Triclinic InGa2NPAs from first principles

InGa2NPAs was modelled from Ga3NPAs (Cm; itself made from GaAs by substitution) by replacing 33.3% of the Ga by In in an ordered pattern.

The DFT code relaxed the cell in r2SCAN, with the DFT code's soft PAW datasets, plane waves to 500 eV, Gaussian smearing of 0.1 eV. A copy was also relaxed with the hybrid HSE06 and PBEsol.

Computing times, on virtual CPUs of a shared AMD EPYC server
Method | k-points | One run
r2SCAN | 6×7×6 | 3.1 min on 2 CPUs
PBEsol | 6×7×6 | 3.2 min on 1 CPU
HSE06 | 6×7×6 | 2 min on 12 CPUs
One run is the wall time to compute the 12-atom cell from scratch, at fixed geometry with those k-points, plus any analysis of its bands, orbitals and charges, which differs between methods.

The formation energy's elemental references include orthorhombic P. The hardness isn't simulated, but is estimated as 0.151 times the shear modulus, by Teter's empirical rule. In tests on known covalent crystals, that was typically within 20% of the measured hardness, and at times 50% off. It leaves out the hardening of real samples by alloying, dopants and other defects. HSE06 tends to make a metal's bands too wide and its moments too large, so a GGA is often nearer to measurement.

The crystal is triclinic (P1). Its primitive cell in POSCAR format:
InGa2NPAs
1.0
2.2481 3.772 -4.7634
2.2533 -3.7839 -4.7703
-6.3394 1.8932 -0.0683
N P In Ga As
2 2 2 4 2
Direct
0.1304 0.311 0.3567
0.6313 0.7899 0.3155
0.6319 0.436 0.6671
0.1059 0.9544 0.6378
0.0209 0.0371 0.038
0.5112 0.8168 0.6198
0.5218 0.5428 0.0417
0.0118 0.3222 0.6167
0.9737 0.6417 0.3319
0.4741 0.1494 0.3507
0.1311 0.6025 0.9977
0.6058 0.1463 0.0264

Property | r2SCAN | HSE06 | PBEsol
Formation energy (eV/atom) | −0.266 | −0.213 | −0.166
Volume per atom (Å³) | 19.12 | 19.13 | 18.97
Bulk modulus (GPa) | n/a | n/a | 88
Vickers hardness estimate (GPa) | n/a | n/a | 6.8

It has no band gap in r2SCAN. It has none in HSE06 either.

At 0 K, r2SCAN finds no imaginary vibration at the zone centre. Its r2SCAN energy of mixing from Ga3NPAs and In3NPAs in the Cm structure is +47 meV/atom.